Relaxed structures: Sn4S4Se3Te

Superlattices of Sn4S4Se3Te and Zr4S4Se3Te were built with (0001) interfaces. Each has n planes of Sn and then n of Zr, and n was varied. Indices refer to the conventional cell of the ordered crystal (P3m1). Each stands free: its atoms and lattice relaxed, so the two kinds of layer share one in-plane lattice. The two pure crystals are given unstrained, in the same structure.

Sn4S4Se3Te (P3m1), relaxed in rev-vdW-DF2 (VASP):
{"group": "P3m1", "cell": {"a": 3.796, "c": 24.318}, "sites": [["S", "1a", 0, 0, 0.6966], ["S", "1a", 0, 0, 0.9301], ["S", "1c", "2/3", "1/3", 0.3065], ["S", "1c", "2/3", "1/3", 0.8159], ["Se", "1a", 0, 0, 0.1795], ["Se", "1c", "2/3", "1/3", 0.0564], ["Se", "1c", "2/3", "1/3", 0.5789], ["Sn", "1b", "1/3", "2/3", 0.2458], ["Sn", "1b", "1/3", "2/3", 0.5123], ["Sn", "1b", "1/3", "2/3", 0.7565], ["Sn", "1b", "1/3", "2/3", 0.9899], ["Te", "1a", 0, 0, 0.4316]]}

Zr2Sn2S4Se3Te (P3m1), 2 + 2 superlattice, relaxed in rev-vdW-DF2 (VASP):
{"group": "P3m1", "cell": {"a": 3.757, "c": 24.422}, "sites": [["S", "1a", 0, 0, 0.6965], ["S", "1a", 0, 0, 0.9345], ["S", "1b", "1/3", "2/3", 0.3022], ["S", "1b", "1/3", "2/3", 0.8165], ["Se", "1a", 0, 0, 0.1786], ["Se", "1b", "1/3", "2/3", 0.0577], ["Se", "1b", "1/3", "2/3", 0.5784], ["Sn", "1c", "2/3", "1/3", 0.5117], ["Sn", "1c", "2/3", "1/3", 0.7568], ["Te", "1a", 0, 0, 0.431], ["Zr", "1c", "2/3", "1/3", 0.245], ["Zr", "1c", "2/3", "1/3", 0.9911]]}

Zr2Sn2S4Se3Te (P3m1), 4 + 4 superlattice, relaxed in r2SCAN+D3(BJ) (VASP):
{"group": "P3m1", "cell": {"a": 3.756, "c": 49.113}, "sites": [["S", "1a", 0, 0, 0.3506], ["S", "1a", 0, 0, 0.4691], ["S", "1a", 0, 0, 0.8472], ["S", "1a", 0, 0, 0.9645], ["S", "1b", "1/3", "2/3", 0.152], ["S", "1b", "1/3", "2/3", 0.4088], ["S", "1b", "1/3", "2/3", 0.6522], ["S", "1b", "1/3", "2/3", 0.9043], ["Se", "1a", 0, 0, 0.0901], ["Se", "1a", 0, 0, 0.5915], ["Se", "1b", "1/3", "2/3", 0.0261], ["Se", "1b", "1/3", "2/3", 0.289], ["Se", "1b", "1/3", "2/3", 0.5298], ["Se", "1b", "1/3", "2/3", 0.7863], ["Sn", "1c", "2/3", "1/3", 0.1225], ["Sn", "1c", "2/3", "1/3", 0.2566], ["Sn", "1c", "2/3", "1/3", 0.3798], ["Sn", "1c", "2/3", "1/3", 0.9937], ["Te", "1a", 0, 0, 0.2175], ["Te", "1a", 0, 0, 0.7162], ["Zr", "1c", "2/3", "1/3", 0.497], ["Zr", "1c", "2/3", "1/3", 0.6241], ["Zr", "1c", "2/3", "1/3", 0.7552], ["Zr", "1c", "2/3", "1/3", 0.8758]]}

Zr2Sn2S4Se3Te (P3m1), 4 + 4 superlattice, relaxed in rev-vdW-DF2 (VASP):
{"group": "P3m1", "cell": {"a": 3.754, "c": 48.77}, "sites": [["S", "1a", 0, 0, 0.3496], ["S", "1a", 0, 0, 0.4688], ["S", "1a", 0, 0, 0.8466], ["S", "1a", 0, 0, 0.9635], ["S", "1b", "1/3", "2/3", 0.1532], ["S", "1b", "1/3", "2/3", 0.4097], ["S", "1b", "1/3", "2/3", 0.6528], ["S", "1b", "1/3", "2/3", 0.9046], ["Se", "1a", 0, 0, 0.0893], ["Se", "1a", 0, 0, 0.5909], ["Se", "1b", "1/3", "2/3", 0.0271], ["Se", "1b", "1/3", "2/3", 0.2904], ["Se", "1b", "1/3", "2/3", 0.5305], ["Se", "1b", "1/3", "2/3", 0.7869], ["Sn", "1c", "2/3", "1/3", 0.1226], ["Sn", "1c", "2/3", "1/3", 0.2569], ["Sn", "1c", "2/3", "1/3", 0.3798], ["Sn", "1c", "2/3", "1/3", 0.9936], ["Te", "1a", 0, 0, 0.216], ["Te", "1a", 0, 0, 0.7152], ["Zr", "1c", "2/3", "1/3", 0.4971], ["Zr", "1c", "2/3", "1/3", 0.6242], ["Zr", "1c", "2/3", "1/3", 0.7551], ["Zr", "1c", "2/3", "1/3", 0.8757]]}

Zr4S4Se3Te (P3m1), relaxed in rev-vdW-DF2 (VASP):
{"group": "P3m1", "cell": {"a": 3.716, "c": 24.336}, "sites": [["S", "1a", 0, 0, 0.6962], ["S", "1a", 0, 0, 0.9334], ["S", "1c", "2/3", "1/3", 0.3053], ["S", "1c", "2/3", "1/3", 0.814], ["Se", "1a", 0, 0, 0.1798], ["Se", "1c", "2/3", "1/3", 0.0586], ["Se", "1c", "2/3", "1/3", 0.5764], ["Te", "1a", 0, 0, 0.431], ["Zr", "1b", "1/3", "2/3", 0.2472], ["Zr", "1b", "1/3", "2/3", 0.5118], ["Zr", "1b", "1/3", "2/3", 0.7553], ["Zr", "1b", "1/3", "2/3", 0.991]]}
